Relaxed structures: GeTe

In GeTe, every Te atom was replaced by S or Se. Each began in the structure of GeTe, and the atoms and the lattice relaxed within its symmetry.

GeS (Fm-3m), unstable to distortion according to a learned potential, relaxed in PBE (GPAW):
{"group": "Fm-3m", "cell": {"a": 5.423}, "sites": [["Ge", "4a", 0, 0, 0], ["S", "4b", 0, 0, 0.5]]}

GeSe (Fm-3m), unstable to distortion according to a learned potential, relaxed in PBE (GPAW):
{"group": "Fm-3m", "cell": {"a": 5.651}, "sites": [["Ge", "4a", 0, 0, 0], ["Se", "4b", 0, 0, 0.5]]}
